Relaxed structures: ZnSnP2

In ZnSnP2, every Sn atom was replaced by Si, Ge or Pb. Each began in the structure of ZnSnP2, and the atoms and the lattice relaxed within its symmetry.

ZnSnP2 (I-42d), relaxed in GAM (VASP):
{"group": "I-42d", "cell": {"a": 5.71, "c": 11.412}, "sites": [["P", "8d", 0.2352, 0.75, 0.125], ["Sn", "4b", 0, 0, 0.5], ["Zn", "4a", 0, 0, 0]]}

ZnSiP2 (I-42d), relaxed in GAM (VASP):
{"group": "I-42d", "cell": {"a": 5.412, "c": 10.455}, "sites": [["P", "8d", 0.2261, 0.75, 0.625], ["Si", "4b", 0, 0, 0.5], ["Zn", "4a", 0, 0, 0]]}

ZnGeP2 (I-42d), relaxed in PBEsol (VASP):
{"group": "I-42d", "cell": {"a": 5.426, "c": 10.709}, "sites": [["Ge", "4b", 0, 0, 0.5], ["P", "8d", 0.2478, 0.75, 0.625], ["Zn", "4a", 0, 0, 0]]}

ZnPbP2 (I-42d), relaxed in PBEsol (VASP):
{"group": "I-42d", "cell": {"a": 5.708, "c": 11.548}, "sites": [["P", "8d", 0.2119, 0.75, 0.125], ["Pb", "4b", 0, 0, 0.5], ["Zn", "4a", 0, 0, 0]]}

ZnPbP2 (I-42d), relaxed in GAM (VASP):
{"group": "I-42d", "cell": {"a": 5.817, "c": 11.725}, "sites": [["P", "8d", 0.22, 0.75, 0.125], ["Pb", "4b", 0, 0, 0.5], ["Zn", "4a", 0, 0, 0]]}

ZnPbP2 (I-42d), held on the lattice of ZnSnP2, relaxed in PBEsol (VASP):
{"group": "I-42d", "cell": {"a": 5.623, "c": 11.285}, "sites": [["P", "8d", 0.2108, 0.75, 0.125], ["Pb", "4b", 0, 0, 0.5], ["Zn", "4a", 0, 0, 0]]}

ZnPbP2 (I-42d), held on the lattice of ZnSnP2, relaxed in GAM (VASP):
{"group": "I-42d", "cell": {"a": 5.711, "c": 11.412}, "sites": [["P", "8d", 0.2185, 0.75, 0.125], ["Pb", "4b", 0, 0, 0.5], ["Zn", "4a", 0, 0, 0]]}
